LaCrP3 (P63/mmc)

The starting structure is that of LaTiGe3 (P63/mmc), with Ti replaced by Cr, and Ge replaced by P.

VASP relaxed the atoms and the lattice in PBE, with PBE PAW potentials (P, Cr_pv, La), a 520 eV cutoff, Gaussian smearing of 0.1 eV and 5×5×5 k-points along the computed cell's own vectors. The spins are collinear and spin–orbit coupling is left out, so no moment has an orbital part. An atom's moment is the part within a sphere round it, so the atoms' moments needn't add up to the cell's. In a test, such moments on V to Ni lay typically 0.2 to 0.4 μB from measured ordered moments. In a test, a search of spin orders like the one below ended with antiparallel spins for three in four known antiferromagnets, and with parallel ones for seven in eight ferromagnets.

Computing times, on virtual CPUs of a shared server
Method | k-points | Work | Runs | Total CPU time
PBE (VASP) | 5×5×5 | 1 cell of 10 atoms, relaxed | 8 | 3.1 h
A total includes any relaxation, mostly from another method's geometry, and further runs for band edges, spin states, other properties or references, whose cells and meshes can differ.

A machine-learned potential finds that the relaxed structure, once disturbed, distorts and gains about 102 meV per atom or more. The PBE formation energy is against the pure elements, each relaxed by the same method, and has no fitted corrections. In a test on known compounds, such values lay typically 0.05 eV per atom from measured enthalpies, and over 0.18 in one case of ten. It doesn't show whether the crystal is stable against other compounds.

The crystal is hexagonal, P63/mmc (No. 194), with a = 5.966 Å, c = 5.736 Å. These and the sites are of the conventional cell, and the computed one has 10 atoms.

Element | Site | Position | Spin moment in PBE (μB)
P | 6h | 0.1857, 0.3714, 1/4 | −0.03
Cr | 2a | 0, 0, 0 | 1.44
La | 2d | 2/3, 1/3, 1/4 | 0.00

Net spin moment of the 10-atom cell: PBE gives 2.75 μB
Formation energy: PBE gives −0.646 eV/atom
Volume: PBE gives 17.68 Å³ per atom

In PBE the state given has parallel spins, and no gap or one of under 0.1 eV. Its spins started with sizes of 3 μB on Cr. The crystal was first relaxed from a start with parallel spins, and two other patterns of signs were then tried at that geometry. The first state is the one given. The nearest other had antiparallel spins that cancel, and lay within 1 meV per atom of Cr of it, above or below. So small a difference leaves the true order open. The relaxation kept the symmetry of the atoms and their starting spins. Any distortions of under 0.02 Å were then averaged out.